Relaxed structures: TaO2

The crystal structure of TaO2 was changed from rutile to anatase, P21/c or fluorite. The composition was held, and the atoms and the lattice relaxed within each structure's symmetry.

TaO2 (I41/amd), relaxed in r2SCAN:
{"group": "I4_1/amd", "origin": 2, "cell": {"a": 4.012, "c": 8.751}, "sites": [["O", "8e", 0, 0.25, 0.12], ["Ta", "4a", 0, 0.25, 0.875]]}

TaO2 (I41/amd), relaxed in PBEsol:
{"group": "I4_1/amd", "origin": 2, "cell": {"a": 4.007, "c": 8.686}, "sites": [["O", "8e", 0, 0.25, 0.1211], ["Ta", "4a", 0, 0.25, 0.875]]}

TaO2 (P21/c), relaxed in r2SCAN:
{"group": "P2_1/c", "cell": {"a": 5.685, "b": 4.852, "c": 5.689, "beta": 116.92}, "sites": [["O", "4e", 0.1262, 0.7294, 0.4047], ["O", "4e", 0.4051, 0.1981, 0.6079], ["Ta", "4e", 0.2314, 0.0212, 0.2188]]}

TaO2 (Fm-3m), relaxed in r2SCAN:
{"group": "Fm-3m", "cell": {"a": 4.968}, "sites": [["O", "8c", 0.25, 0.25, 0.25], ["Ta", "4a", 0, 0, 0]]}

TaO2 (Fm-3m), relaxed in PBEsol:
{"group": "Fm-3m", "cell": {"a": 4.952}, "sites": [["O", "8c", 0.25, 0.25, 0.25], ["Ta", "4a", 0, 0, 0]]}
